Relaxed structures: Pd7Cu5

The outermost plane of Cu on both faces of a (100) film of Pd7Cu5 was replaced by Li, Ni or Zn. The film has 24 atoms in its cell. They relaxed, at the in-plane lattice that an earlier step gave it.

A (100) film of Pd7Cu5, about 7 Å thick ({10-10} on the underlying hexagonal axes), relaxed in PBEsol:
24
Lattice="10.3889 0 0 0 4.2817 0 0 0 19.0539" pbc="T T F"
Pd 3.431 0 6.776
Pd 6.086 0 6.799
Pd 8.725 0 6.833
Cu 0.893 0 6.875
Cu 2.231 2.141 7.547
Cu 4.791 2.141 7.548
Cu 7.384 2.141 7.585
Pd 10.094 2.141 7.553
Pd 2.055 0 9.1
Pd 4.744 0 9.124
Cu 9.951 0 9.139
Pd 7.405 0 9.157
Cu 0.864 2.141 9.914
Pd 3.41 2.141 9.897
Pd 6.071 2.141 9.93
Pd 8.759 2.141 9.954
Pd 0.721 0 11.501
Cu 3.43 0 11.469
Cu 6.023 0 11.506
Cu 8.584 0 11.507
Pd 2.089 2.141 12.221
Cu 9.922 2.141 12.179
Pd 4.728 2.141 12.255
Pd 7.384 2.141 12.278

A (100) film of Pd7Cu5, about 7 Å thick ({10-10} on the underlying hexagonal axes), with Li for the outermost Cu, relaxed in PBEsol:
24
Lattice="10.3889 0 0 0 4.2817 0 0 0 18.5025" pbc="T T F"
Li 0.974 0 6.069
Pd 3.605 0 6.418
Pd 6.232 0 6.604
Pd 8.833 0 6.63
Cu 2.4 2.141 7.144
Cu 4.936 2.141 7.258
Cu 7.572 2.141 7.446
Pd 10.248 2.141 7.366
Pd 1.959 0 8.539
Pd 4.729 0 8.849
Cu 9.904 0 8.883
Pd 7.435 0 8.996
Pd 3.38 2.141 9.507
Cu 0.911 2.141 9.62
Pd 6.085 2.141 9.653
Pd 8.856 2.141 9.964
Pd 0.566 0 11.137
Cu 3.243 0 11.056
Cu 5.879 0 11.245
Cu 8.415 0 11.359
Pd 1.982 2.141 11.873
Pd 4.583 2.141 11.899
Pd 7.21 2.141 12.084
Li 9.84 2.141 12.433

A (100) film of Pd7Cu5, about 7 Å thick ({10-10} on the underlying hexagonal axes), with Ni for the outermost Cu, spin-polarized, relaxed in PBEsol:
24
Lattice="10.3889 0 0 0 4.2817 0 0 0 18.5025" pbc="T T F"
Pd 3.393 0 6.505
Pd 6.076 0 6.497
Pd 8.742 0 6.554
Ni 0.88 0 6.711
Cu 2.233 2.141 7.292
Cu 4.783 2.141 7.276
Cu 7.37 2.141 7.288
Pd 10.091 2.141 7.257
Pd 2.068 0 8.844
Pd 4.746 0 8.838
Pd 7.394 0 8.849
Cu 9.948 0 8.89
Cu 0.867 2.141 9.613
Pd 3.42 2.141 9.654
Pd 6.069 2.141 9.665
Pd 8.746 2.141 9.659
Pd 0.724 0 11.246
Cu 3.445 0 11.215
Cu 6.032 0 11.227
Cu 8.582 0 11.21
Ni 9.934 2.141 11.791
Pd 2.072 2.141 11.949
Pd 4.739 2.141 12.005
Pd 7.422 2.141 11.998

A (100) film of Pd7Cu5, about 7 Å thick ({10-10} on the underlying hexagonal axes), with Zn for the outermost Cu, relaxed in PBEsol:
24
Lattice="10.3889 0 0 0 4.2817 0 0 0 18.5025" pbc="T T F"
Zn 0.931 0 6.448
Pd 3.471 0 6.435
Pd 6.131 0 6.517
Pd 8.771 0 6.542
Cu 2.327 2.141 7.249
Cu 4.861 2.141 7.272
Cu 7.459 2.141 7.341
Pd 10.179 2.141 7.327
Pd 2.028 0 8.742
Pd 4.736 0 8.827
Cu 9.921 0 8.846
Pd 7.406 0 8.884
Pd 3.409 2.141 9.618
Cu 0.893 2.141 9.656
Pd 6.078 2.141 9.675
Pd 8.786 2.141 9.761
Pd 0.636 0 11.176
Cu 3.356 0 11.161
Cu 5.953 0 11.231
Cu 8.488 0 11.253
Pd 2.043 2.141 11.961
Pd 4.684 2.141 11.986
Pd 7.344 2.141 12.068
Zn 9.883 2.141 12.054
